Relaxed structures: GeSiO4

In GeSiO4, one Si atom in 6 was replaced by Al or Ga. All runs used one cell of 36 atoms, in which the atoms and the lattice relaxed.

Al substituting for Si in GeSiO4 (P21/c), 1 in 6, relaxed in PBE (VASP):
36
Lattice="-2.1582 4.3689 4.7146 -5.2043 -4.393 -0.0288 3.0141 -4.3793 4.7607" pbc="T T T"
Ge -2.602 -2.196 -0.014
Si 0 0 0
O -3.771 -3.572 0.666
O -0.004 -0.871 1.605
O -2.518 -1.404 1.689
Ge -3.681 -0.012 2.343
Ge -3.693 -4.37 2.375
Si -1.084 -2.191 2.365
Al -1.079 2.184 2.357
O 0.357 -2.983 3.017
O -2.16 -3.505 3.15
O -4.79 -3.02 3.055
O -2.221 0.837 3.167
O -1.08 -5.693 3.942
O -1.079 -1.317 3.937
O -6.276 -1.287 3.993
O -3.591 -5.191 4.061
O -3.631 -0.823 4.062
Si -2.159 -4.38 4.735
Ge -4.791 -2.203 4.714
Ge 0.442 -2.2 4.732
Si -2.19 -0.023 4.712
O -0.718 -3.58 5.384
O -0.757 0.787 5.385
O -3.27 -3.086 5.51
O 1.928 -3.116 5.454
O -3.268 1.289 5.504
O -2.128 -5.24 6.279
O -2.189 -0.898 6.297
O -4.706 -1.421 6.429
O 0.442 -1.383 6.391
Si -3.265 -2.212 7.081
Ge -0.655 -0.034 7.072
O -4.345 -3.533 7.841
O -1.831 -2.999 7.757
O -0.577 -0.832 8.78

Ga substituting for Si in GeSiO4 (P21/c), 1 in 6, relaxed in PBE (VASP):
36
Lattice="-2.1686 4.3825 4.7361 -5.2286 -4.4102 -0.0253 3.0221 -4.3931 4.7796" pbc="T T T"
Ge -2.614 -2.205 -0.013
Si 0 0 0
O -3.802 -3.569 0.688
O -0.013 -0.857 1.621
O -2.526 -1.404 1.693
Ge -3.701 -4.394 2.388
Si -1.095 -2.191 2.371
Ge -3.699 -0.014 2.355
Ga -1.084 2.191 2.368
O 0.352 -2.984 3.019
O -4.771 -3.049 3.112
O -2.163 -3.52 3.162
O -2.265 0.815 3.205
O -1.091 -1.323 3.947
O -1.082 -5.715 3.954
O -3.595 -5.213 4.079
O -6.289 -1.28 4.074
O -3.655 -0.836 4.09
Si -2.159 -4.387 4.745
Ge 0.429 -2.202 4.733
Si -2.216 -0.033 4.746
Ge -4.804 -2.219 4.758
O -0.72 -3.584 5.4
O 1.914 -3.141 5.416
O -0.78 0.792 5.412
O -3.284 -3.098 5.543
O -3.294 1.294 5.536
O -2.11 -5.236 6.285
O -2.212 -0.9 6.328
O 0.395 -1.372 6.378
O -4.727 -1.437 6.471
Si -3.28 -2.229 7.119
Ge -0.674 -0.027 7.103
O -1.849 -3.016 7.797
O -4.362 -3.563 7.869
O -0.573 -0.852 8.803
